Relaxed structures: CrPt3

In CrPt3, every Cr atom was replaced by Mo or Hf. Each began in the structure of CrPt3, and the atoms and the lattice relaxed within its symmetry.

CrPt3 (Pm-3m), spin-polarized, relaxed in TM (VASP):
{"group": "Pm-3m", "cell": {"a": 3.867}, "sites": [["Cr", "1a", 0, 0, 0], ["Pt", "3c", 0, 0.5, 0.5]]}

CrPt3 (Pm-3m), spin-polarized, relaxed in LAK (VASP):
{"group": "Pm-3m", "cell": {"a": 3.947}, "sites": [["Cr", "1a", 0, 0, 0], ["Pt", "3c", 0, 0.5, 0.5]]}

MoPt3 (Pm-3m), spin-polarized, relaxed in LDA (our DFT code) (doubtful):
{"group": "Pm-3m", "cell": {"a": 3.892}, "sites": [["Mo", "1a", 0, 0, 0], ["Pt", "3c", 0, 0.5, 0.5]]}

MoPt3 (Pm-3m), spin-polarized, relaxed in TM (VASP):
{"group": "Pm-3m", "cell": {"a": 3.931}, "sites": [["Mo", "1a", 0, 0, 0], ["Pt", "3c", 0, 0.5, 0.5]]}

MoPt3 (Pm-3m), spin-polarized, relaxed in LAK (VASP):
{"group": "Pm-3m", "cell": {"a": 4.004}, "sites": [["Mo", "1a", 0, 0, 0], ["Pt", "3c", 0, 0.5, 0.5]]}

HfPt3 (Pm-3m), relaxed in TM (VASP):
{"group": "Pm-3m", "cell": {"a": 3.984}, "sites": [["Hf", "1a", 0, 0, 0], ["Pt", "3c", 0, 0.5, 0.5]]}

HfPt3 (Pm-3m), relaxed in LAK (VASP):
{"group": "Pm-3m", "cell": {"a": 4.046}, "sites": [["Hf", "1a", 0, 0, 0], ["Pt", "3c", 0, 0.5, 0.5]]}

MoPt3 (Pm-3m), held on the lattice of CrPt3, spin-polarized, relaxed in r2SCAN (our DFT code):
{"group": "Pm-3m", "cell": {"a": 3.896}, "sites": [["Mo", "1a", 0, 0, 0], ["Pt", "3c", 0, 0.5, 0.5]]}

MoPt3 (Pm-3m), held on the lattice of CrPt3, spin-polarized, relaxed in PBEsol (VASP):
{"group": "Pm-3m", "cell": {"a": 3.86}, "sites": [["Mo", "1a", 0, 0, 0], ["Pt", "3c", 0, 0.5, 0.5]]}

MoPt3 (Pm-3m), held on the lattice of CrPt3, spin-polarized, relaxed in LDA (our DFT code) (doubtful):
{"group": "Pm-3m", "cell": {"a": 3.833}, "sites": [["Mo", "1a", 0, 0, 0], ["Pt", "3c", 0, 0.5, 0.5]]}

MoPt3 (Pm-3m), held on the lattice of CrPt3, spin-polarized, relaxed in TM (VASP):
{"group": "Pm-3m", "cell": {"a": 3.867}, "sites": [["Mo", "1a", 0, 0, 0], ["Pt", "3c", 0, 0.5, 0.5]]}

MoPt3 (Pm-3m), held on the lattice of CrPt3, spin-polarized, relaxed in LAK (VASP):
{"group": "Pm-3m", "cell": {"a": 3.947}, "sites": [["Mo", "1a", 0, 0, 0], ["Pt", "3c", 0, 0.5, 0.5]]}
